Hexagonal ErFeSn from first principles

The starting structure is that of ZrRhSn (P-62c), with Zr replaced by Er, and Rh replaced by Fe.

Method
VASP relaxed the atoms and the lattice in PBE, with PBE PAW potentials (Fe_pv, Sn_d, Er_3), a 520 eV cutoff, Gaussian smearing of 0.1 eV and 4×4×4 k-points along the computed cell's own vectors. The spins are collinear and spin–orbit coupling is left out, so no moment has an orbital part. An atom's moment is the part within a sphere round it, so the atoms' moments needn't add up to the cell's. In a test, such moments on V to Ni lay typically 0.2 to 0.4 μB from measured ordered moments. In a test, a search of spin orders like the one below ended with antiparallel spins for three in four known antiferromagnets, and with parallel ones for seven in eight ferromagnets.

Computing times, on virtual CPUs of a shared Intel Xeon server
Method | k-points | Work | Runs | Total CPU time
PBE (VASP) | 4×4×4 | 1 cell of 18 atoms, relaxed | 9 | 6.4 h
A total includes any relaxation, mostly from another method's geometry, and further runs for band edges, spin states, other properties or references, whose cells and meshes can differ.

The 4f electrons of Er are frozen in the core, as in Er³⁺, so no computed moment includes theirs. By Hund's rules the free ion has 9 μB, from spin and orbit together, and a crystal's field can lower that. The PBE formation energy is against the pure elements, each relaxed by the same method, and has no fitted corrections. In a test on known compounds, such values lay typically 0.05 eV per atom from measured enthalpies, and over 0.18 in one case of ten. It doesn't show whether the crystal is stable against other compounds.

Structure
The crystal is hexagonal (P-62m). Its 18-atom cell in POSCAR format:
ErFeSn
1.0
7.4811 0 0
-3.7405 6.4788 0
0 0 7.5094
Fe Sn Er
6 6 6
Direct
0.6667 0.3333 0
0.6667 0.3333 0.5
0.3333 0.6667 0
0.3333 0.6667 0.5
0 0 0.75
0 0 0.25
0.268 0 0
0.732 0.732 0.5
0 0.268 0.5
0 0.268 0
0.732 0.732 0
0.268 0 0.5
0.6016 0 0.75
0.3984 0.3984 0.75
0 0.6016 0.75
0.6016 0 0.25
0.3984 0.3984 0.25
0 0.6016 0.25

Spin moments in μB, without the 4f electrons of Er, in the same order of atoms:
PBE: 2.01 2.01 2.01 2.01 −1.90 −1.90 0.01 0.01 0.01 0.01 0.01 0.01 −0.21 −0.21 −0.21 −0.21 −0.21 −0.21

Results
Property | Method and value
Net spin moment of the 18-atom cell, without the 4f electrons of Er | PBE gives 2.71 μB
Formation energy | PBE gives −0.290 eV/atom
Volume | PBE gives 20.22 Å³ per atom

In PBE the state given has antiparallel spins that don't cancel, and no gap or one of under 0.1 eV. Its spins started with sizes of 3 μB on Fe. The crystal was first relaxed from a start with parallel spins, and two other patterns of signs were then tried at that geometry. The lower lay 50 meV per atom of Fe below the first state, so it was relaxed in its turn and is the one given. The first had parallel spins, with a net moment of 9.36 μB for this cell. An order that wasn't tried may lie lower. The relaxation kept the symmetry of the atoms and their starting spins. Any distortions of under 0.02 Å were then averaged out. The crystal started in the space group P-62c and ended in P-62m. That change may belong to this one state at 0 K, and need not be seen in a sample.